Crystal record: Sr4PdAg3 (R-3m)

This crystal was modelled from Ca4RhAg3 (R-3m) by replacing Ca by Sr, then replacing Rh by Pd.

Method
r2SCAN: meta-GGA DFT, gave the structure
HSE06: hybrid DFT, relaxed for itself
PBEsol: plane-wave DFT, relaxed for itself
PET-OMat-S: machine-learned potential, relaxed for itself

Computing times, on virtual CPUs of a shared AMD EPYC server
Method | k-points | One run
r2SCAN | 9×9×9 | 1.9 min on 1 CPU
PBEsol | 9×9×9 | 63 s on 1 CPU
r2SCAN+rVV10 | 9×9×9 | 61 s on 1 CPU
HSE06 | 7×7×7 | 41 s on 12 CPUs
PET-OMat-S | n/a | under 1 s on 1 CPU
One run is the wall time to compute the 8-atom cell from scratch, at fixed geometry with those k-points, plus any analysis of its bands, orbitals and charges, which differs between methods.

HSE06 tends to make a metal's bands too wide and its moments too large, so a GGA is often nearer to measurement. The density of states is a broadened average over interpolated bands, and can be 20% or more from the value at the Fermi level itself.

Structure
Trigonal, R-3m (No. 166, hexagonal axes), with a = 5.449 Å, c = 26.565 Å
Sr 6c (0, 0, 0.1213), 6c (0, 0, 0.3717)
Pd 3a (0, 0, 0)
Ag 3b (0, 0, 1/2), 6c (0, 0, 0.2476)

Properties
Property | r2SCAN | HSE06 | PBEsol | PET-OMat-S
Formation energy (eV/atom) | −0.312 | −0.321 | −0.290 | −0.361
Volume per atom (Å³) | 28.46 | 29.84 | 27.22 | 29.38
Bulk modulus (GPa) | 35 | 28 | 37 | 32
Density of states at E_F (states/eV per atom) | 0.68 | 0.61 | 0.68 | n/a
Shear modulus (GPa) | 16 | 12 | 17 | 14
Debye temperature from elasticity (K) | 180 | 160 | 188 | 172
Highest phonon at Γ (cm⁻¹) | n/a | 126 | 132 | 126

It has no band gap in r2SCAN. It has none in HSE06 either.

Stability
At 0 K, PBEsol finds no imaginary vibration at the zone centre.